Tetragonal Ni3PdPt4Pb4 from first principles

This crystal was derived from PdPtSn (P21/m) by replacing 75% of the Pd by Ni in an ordered pattern, then replacing Sn by Pb.

Method
r2SCAN: meta-GGA DFT (VASP), gave the structure
PBEsol: plane-wave DFT (VASP), relaxed for itself
PET-OMat-S: machine-learned potential, relaxed for itself

Computing times, on virtual CPUs of a shared Intel Xeon server
Method | k-points | One run
r2SCAN (VASP) | 6×6×6 | not given
r2SCAN (GPAW) | 6×6×6 | 13 min on 8 CPUs
PBEsol (VASP) | 6×6×6 | not given
TM (VASP) | 6×6×6 | not given
PET-OMat-S | n/a | under 1 s on 1 CPU
One run is the wall time to compute the 12-atom cell from scratch, at fixed geometry with those k-points, plus any analysis of its bands, orbitals and charges, which differs between methods.

The properties listed below are for a state with no moment on Ni. The density of states is a broadened average over interpolated bands, and can be 20% or more from the value at the Fermi level itself.

Structure
The crystal is tetragonal (I4mm). Its primitive cell in POSCAR format:
Ni3PdPt4Pb4
1.0
-2.0447 -3.434 3.9966
2.0447 3.434 3.9966
-5.7299 3.4118 -3.9966
Ni Pd Pb Pt
3 1 4 4
Direct
0.3702 0.6202 0.2404
0.8702 0.1202 0.2404
0.1262 0.8762 0.7525
0.6404 0.3904 0.7808
0.6653 0.9153 0.8306
0.1653 0.4153 0.8306
0.8426 0.5926 0.1852
0.3323 0.0823 0.1647
0.2464 0.4973 0.4937
0.7473 0.9964 0.4937
0.2464 0.9964 0.4937
0.7473 0.4973 0.4937

Properties
Method | Formation energy (eV/atom) | Volume per atom (Å³) | Bulk modulus (GPa) | Density of states within 0.4 eV of E_F (states/eV per atom)
r2SCAN | −0.055 | 17.75 | n/a | 0.74
PBEsol | −0.049 | 17.33 | n/a | 0.76
PET-OMat-S | −0.033 | 18.26 | 108 | n/a

It has no band gap in r2SCAN, and the states at the Fermi level are mainly Ni d and Pt d. The force field EAM has no result, as it relaxes the parent to another structure.

Stability
At 0 K, PET-OMat-S finds no imaginary vibration in a supercell of 48 atoms.